Relaxed structures: Mg2ZnSi

The outermost plane of Mg on both faces of a (010) film of Mg2ZnSi was replaced by Al, Ca or Cd. The film has 16 atoms in its cell. They relaxed, at the in-plane lattice that an earlier step gave it.

A (010) film of Mg2ZnSi, about 8 Å thick (on the ordered crystal's own axes), relaxed in PBEsol:
16
Lattice="9.538 0 0 0 3.9855 0 0 0 18.844" pbc="T T F"
Zn 7.515 0 6.389
Si 8.835 1.993 6.454
Mg 4.891 0 6.736
Mg 1.887 1.993 6.805
Mg 9.513 0 8.428
Si 4.101 1.993 8.392
Mg 6.845 1.993 8.406
Zn 2.688 0 8.502
Zn 7.457 0 10.342
Mg 4.744 0 10.416
Mg 2.076 1.993 10.438
Si 8.87 1.993 10.452
Mg 6.656 1.993 12.039
Mg 0.122 0 12.108
Si 4.066 1.993 12.39
Zn 2.746 0 12.455

A (010) film of Mg2ZnSi, about 8 Å thick (on the ordered crystal's own axes), relaxed in r2SCAN:
16
Lattice="9.538 0 0 0 3.9855 0 0 0 18.844" pbc="T T F"
Zn 7.517 0 6.36
Si 8.835 1.993 6.432
Mg 4.896 0 6.73
Mg 1.874 1.993 6.812
Mg 9.5 0 8.42
Si 4.1 1.993 8.361
Mg 6.86 1.993 8.396
Zn 2.693 0 8.484
Mg 4.731 0 10.424
Zn 7.462 0 10.36
Mg 2.091 1.993 10.448
Si 8.869 1.993 10.483
Mg 6.643 1.993 12.032
Mg 0.127 0 12.114
Si 4.066 1.993 12.412
Zn 2.748 0 12.484

A (010) film of Mg2ZnSi, about 8 Å thick (on the ordered crystal's own axes), with Al for the outermost Mg, relaxed in PBEsol:
16
Lattice="9.538 0 0 0 3.9855 0 0 0 19.0667" pbc="T T F"
Zn 7.592 0 6.611
Si 8.814 1.993 6.635
Al 5.179 0 7.086
Al 1.604 1.993 7.229
Si 4.097 1.993 8.197
Zn 2.625 0 8.401
Mg 9.447 0 8.684
Mg 6.916 1.993 8.661
Mg 4.678 0 10.383
Mg 2.147 1.993 10.406
Zn 7.394 0 10.666
Si 8.866 1.993 10.87
Al 6.373 1.993 11.837
Al 0.41 0 11.981
Si 4.045 1.993 12.432
Zn 2.823 0 12.456

A (010) film of Mg2ZnSi, about 8 Å thick (on the ordered crystal's own axes), with Al for the outermost Mg, relaxed in r2SCAN:
16
Lattice="9.538 0 0 0 3.9855 0 0 0 19.0667" pbc="T T F"
Zn 7.593 0 6.61
Si 8.823 1.993 6.632
Al 5.182 0 7.076
Al 1.594 1.993 7.239
Si 4.087 1.993 8.155
Zn 2.626 0 8.396
Mg 9.447 0 8.684
Mg 6.921 1.993 8.658
Mg 4.678 0 10.383
Mg 2.152 1.993 10.409
Zn 7.395 0 10.671
Si 8.856 1.993 10.911
Al 6.363 1.993 11.828
Al 0.413 0 11.991
Si 4.054 1.993 12.435
Zn 2.824 0 12.457

A (010) film of Mg2ZnSi, about 8 Å thick (on the ordered crystal's own axes), with Ca for the outermost Mg, relaxed in PBEsol:
16
Lattice="9.538 0 0 0 3.9855 0 0 0 19.0667" pbc="T T F"
Si 7.62 1.993 5.977
Ca 5.425 0 6.372
Ca 1.11 1.993 6.74
Zn 8.397 0 6.871
Si 4.1 1.993 8.149
Zn 2.727 0 8.306
Mg 7.151 1.993 8.654
Mg 0.206 0 9.234
Mg 4.975 0 9.833
Mg 2.382 1.993 10.413
Zn 7.496 0 10.761
Si 8.869 1.993 10.918
Zn 3.628 0 12.196
Ca 5.879 1.993 12.327
Ca 0.656 0 12.695
Si 2.851 1.993 13.09

A (010) film of Mg2ZnSi, about 8 Å thick (on the ordered crystal's own axes), with Ca for the outermost Mg, relaxed in r2SCAN:
16
Lattice="9.538 0 0 0 3.9855 0 0 0 19.0667" pbc="T T F"
Si 7.639 1.993 5.943
Ca 5.414 0 6.343
Ca 1.131 1.993 6.699
Zn 8.396 0 6.842
Si 4.09 1.993 8.163
Zn 2.72 0 8.332
Mg 7.151 1.993 8.63
Mg 0.196 0 9.228
Mg 4.965 0 9.839
Mg 2.382 1.993 10.437
Zn 7.489 0 10.735
Si 8.859 1.993 10.904
Zn 3.627 0 12.224
Ca 5.9 1.993 12.368
Ca 0.645 0 12.724
Si 2.87 1.993 13.123

A (010) film of Mg2ZnSi, about 8 Å thick (on the ordered crystal's own axes), with Cd for the outermost Mg, relaxed in PBEsol:
16
Lattice="9.538 0 0 0 3.9855 0 0 0 19.0667" pbc="T T F"
Zn 7.563 0 6.357
Si 8.847 1.993 6.421
Cd 5.03 0 6.924
Cd 1.78 1.993 7.033
Mg 6.876 1.993 8.432
Mg 9.458 0 8.493
Si 4.062 1.993 8.506
Zn 2.66 0 8.675
Zn 7.429 0 10.391
Mg 4.688 0 10.574
Mg 2.107 1.993 10.634
Si 8.831 1.993 10.56
Cd 6.549 1.993 12.034
Cd 0.261 0 12.143
Si 4.078 1.993 12.646
Zn 2.794 0 12.709

A (010) film of Mg2ZnSi, about 8 Å thick (on the ordered crystal's own axes), with Cd for the outermost Mg, relaxed in r2SCAN:
16
Lattice="9.538 0 0 0 3.9855 0 0 0 19.0667" pbc="T T F"
Zn 7.564 0 6.317
Si 8.845 1.993 6.401
Cd 5.021 0 6.869
Cd 1.788 1.993 6.999
Mg 6.881 1.993 8.422
Mg 9.449 0 8.478
Si 4.059 1.993 8.502
Zn 2.665 0 8.672
Zn 7.434 0 10.395
Mg 4.68 0 10.589
Mg 2.112 1.993 10.644
Si 8.828 1.993 10.565
Cd 6.557 1.993 12.068
Cd 0.252 0 12.198
Zn 2.795 0 12.749
Si 4.076 1.993 12.666
